Computed properties of CsRbPb2Br6 (Pmn21)

This crystal was modelled from CsPbBr3 (Pnma) by replacing 50% of the Cs by Rb in an ordered pattern.

r2SCAN: meta-GGA DFT (our DFT code), gave the structure
HSE06: hybrid DFT (our DFT code), at the r2SCAN geometry
PBEsol: plane-wave DFT (our DFT code), relaxed for itself

Computing times, on virtual CPUs of a shared AMD EPYC server
Method | k-points | One run
r2SCAN (our DFT code) | 2×5×1 | 84 s on 2 CPUs
PBEsol (our DFT code) | 2×5×1 | 83 s on 1 CPU
r2SCAN+rVV10 (VASP) | 2×5×1 | not given
r2SCAN-L (VASP) | 2×5×1 | not given
HISS (our DFT code) | 1×3×1 | 52 s on 2 CPUs
HSE06 (our DFT code) | 1×3×1 | 53 s on 2 CPUs
One run is the wall time to compute the 20-atom cell from scratch, at fixed geometry with those k-points, plus any analysis of its bands, orbitals and charges, which differs between methods.

Spin-orbit coupling is left out of the properties listed below, though the crystal holds Pb. The formation energy's elemental references include the Br2 molecule.

data_CsRbPb2Br6
_symmetry_space_group_name_H-M 'Pmn21'
_symmetry_Int_Tables_number 31
_cell_length_a 4.597
_cell_length_b 9.701
_cell_length_c 16.704
_cell_angle_alpha 90
_cell_angle_beta 90
_cell_angle_gamma 90
loop_
_atom_site_label
_atom_site_fract_x
_atom_site_fract_y
_atom_site_fract_z
Br1 0 0.956 0.2158
Br2 0 0.4338 0.2891
Br3 0 0.0852 0.4938
Br4 0 0.5933 0.0012
Br5 0 0.2249 0.8863
Br6 0 0.7208 0.6134
Rb1 0 0.8387 0.8277
Cs1 0 0.3369 0.6735
Pb1 0 0.0868 0.0614
Pb2 0 0.5803 0.4379

Band gap (eV): r2SCAN gives 3.25, HSE06 gives 3.68, PBEsol gives 2.71
Formation energy (eV/atom): r2SCAN gives −1.599, PBEsol gives −1.412
Volume per atom (Å³): r2SCAN gives 37.25, PBEsol gives 35.67
Bulk modulus (GPa): PBEsol gives 16
Harmonic-mean electron mass (m_e): r2SCAN gives 0.670, PBEsol gives 0.612

In r2SCAN the gap is indirect; the valence edge is mainly Br p; the conduction edge is mainly Pb p.

At 0 K, r2SCAN finds a vibration that is very soft or unstable.